Relaxed structures: AgIn5S8

In AgIn5S8, every Ag atom was replaced by Na, Cu or Au. Each began in the structure of AgIn5S8, and the atoms and the lattice relaxed within its symmetry.

AgIn5S8 (F-43m), relaxed in PBE (SIESTA):
{"group": "F-43m", "cell": {"a": 11.059}, "sites": [["Ag", "4d", 0.25, 0.25, 0.75], ["In", "4a", 0, 0, 0], ["In", "16e", 0.1189, 0.1189, 0.3811], ["S", "16e", 0.1175, 0.1175, 0.6175], ["S", "16e", 0.1346, 0.1346, 0.1346]]}

NaIn5S8 (F-43m), relaxed in PBE (SIESTA):
{"group": "F-43m", "cell": {"a": 11.148}, "sites": [["In", "4a", 0, 0, 0], ["In", "16e", 0.1182, 0.1182, 0.3818], ["Na", "4d", 0.25, 0.25, 0.75], ["S", "16e", 0.1152, 0.1152, 0.6152], ["S", "16e", 0.1347, 0.1347, 0.1347]]}

CuIn5S8 (F-43m), relaxed in PBEsol (VASP):
{"group": "F-43m", "cell": {"a": 10.667}, "sites": [["Cu", "4d", 0.25, 0.25, 0.75], ["In", "4a", 0, 0, 0], ["In", "16e", 0.1186, 0.1186, 0.3814], ["S", "16e", 0.124, 0.124, 0.624], ["S", "16e", 0.1343, 0.1343, 0.1343]]}

CuIn5S8 (F-43m), relaxed in PBE (SIESTA):
{"group": "F-43m", "cell": {"a": 10.906}, "sites": [["Cu", "4d", 0.25, 0.25, 0.75], ["In", "4a", 0, 0, 0], ["In", "16e", 0.1186, 0.1186, 0.3814], ["S", "16e", 0.1228, 0.1228, 0.6228], ["S", "16e", 0.1345, 0.1345, 0.1345]]}

AuIn5S8 (F-43m), relaxed in PBE (SIESTA):
{"group": "F-43m", "cell": {"a": 11.039}, "sites": [["Au", "4d", 0.25, 0.25, 0.75], ["In", "4a", 0, 0, 0], ["In", "16e", 0.1193, 0.1193, 0.3807], ["S", "16e", 0.1183, 0.1183, 0.6183], ["S", "16e", 0.1345, 0.1345, 0.1345]]}

AuIn5S8 (F-43m), held on the lattice of AgIn5S8, relaxed in PBEsol (VASP):
{"group": "F-43m", "cell": {"a": 10.813}, "sites": [["Au", "4d", 0.25, 0.25, 0.75], ["In", "4a", 0, 0, 0], ["In", "16e", 0.1194, 0.1194, 0.3806], ["S", "16e", 0.1193, 0.1193, 0.6193], ["S", "16e", 0.1342, 0.1342, 0.1342]]}

AuIn5S8 (F-43m), held on the lattice of AgIn5S8, relaxed in PBE (SIESTA):
{"group": "F-43m", "cell": {"a": 11.058}, "sites": [["Au", "4d", 0.25, 0.25, 0.75], ["In", "4a", 0, 0, 0], ["In", "16e", 0.1193, 0.1193, 0.3807], ["S", "16e", 0.1182, 0.1182, 0.6182], ["S", "16e", 0.1346, 0.1346, 0.1346]]}
